Relaxed structures: MoWSe4

In MoWSe4, one W atom in 6 was replaced by V or Sb. All runs used one cell of 36 atoms, in which the atoms and the lattice relaxed.

V substituting for W in MoWSe4 (P-3m1), 1 in 6, spin-polarized, relaxed in PBE+D3(BJ) (VASP):
{"group": "P31m", "cell": {"a": 5.688, "c": 25.327}, "sites": [["Mo", "1a", 0, 0, 0.3752], ["Mo", "2b", "1/3", "2/3", 0.3752], ["Mo", "3c", 0, 0.6665, 0.6262], ["Se", "1a", 0, 0, 0.0576], ["Se", "1a", 0, 0, 0.1905], ["Se", "1a", 0, 0, 0.5602], ["Se", "1a", 0, 0, 0.6921], ["Se", "2b", "1/3", "2/3", 0.0574], ["Se", "2b", "1/3", "2/3", 0.1905], ["Se", "2b", "1/3", "2/3", 0.5602], ["Se", "2b", "1/3", "2/3", 0.6923], ["Se", "3c", 0, 0.6667, 0.3091], ["Se", "3c", 0, 0.6667, 0.4413], ["Se", "3c", 0, 0.6732, 0.9396], ["Se", "3c", 0, 0.6733, 0.8096], ["V", "1a", 0, 0, 0.8746], ["W", "2b", "1/3", "2/3", 0.8746], ["W", "3c", 0, 0.6665, 0.124]]}

Sb substituting for W in MoWSe4 (P-3m1), 1 in 6, relaxed in PBE+D3(BJ) (VASP):
{"group": "P31m", "cell": {"a": 5.757, "c": 25.458}, "sites": [["Mo", "1a", 0, 0, 0.3754], ["Mo", "2b", "1/3", "2/3", 0.3754], ["Mo", "3c", 0, 0.6669, 0.6241], ["Sb", "1a", 0, 0, 0.8746], ["Se", "1a", 0, 0, 0.0601], ["Se", "1a", 0, 0, 0.1917], ["Se", "1a", 0, 0, 0.5588], ["Se", "1a", 0, 0, 0.6895], ["Se", "2b", "1/3", "2/3", 0.0605], ["Se", "2b", "1/3", "2/3", 0.1916], ["Se", "2b", "1/3", "2/3", 0.5589], ["Se", "2b", "1/3", "2/3", 0.6892], ["Se", "3c", 0, 0.6359, 0.9432], ["Se", "3c", 0, 0.6361, 0.8058], ["Se", "3c", 0, 0.6667, 0.4406], ["Se", "3c", 0, 0.6667, 0.3102], ["W", "2b", "1/3", "2/3", 0.8745], ["W", "3c", 0, 0.6669, 0.126]]}
